Relaxed structures: TlBiSe2

In TlBiSe2, every Bi atom was replaced by Sc or Sb. Each began in the structure of TlBiSe2, and the atoms and the lattice relaxed within its symmetry.

TlBiSe2 (R-3m), relaxed in rev-vdW-DF2 (CP2K):
{"group": "R-3m", "cell": {"a": 4.319, "c": 22.659}, "sites": [["Bi", "3a", 0, 0, 0], ["Se", "6c", 0, 0, 0.2593], ["Tl", "3b", 0, 0, 0.5]]}

TlScSe2 (R-3m), relaxed in rev-vdW-DF2 (CP2K):
{"group": "R-3m", "cell": {"a": 3.952, "c": 23.131}, "sites": [["Sc", "3a", 0, 0, 0], ["Se", "6c", 0, 0, 0.2682], ["Tl", "3b", 0, 0, 0.5]]}

TlSbSe2 (R-3m), relaxed in rev-vdW-DF2 (CP2K):
{"group": "R-3m", "cell": {"a": 4.236, "c": 22.542}, "sites": [["Sb", "3a", 0, 0, 0], ["Se", "6c", 0, 0, 0.2607], ["Tl", "3b", 0, 0, 0.5]]}
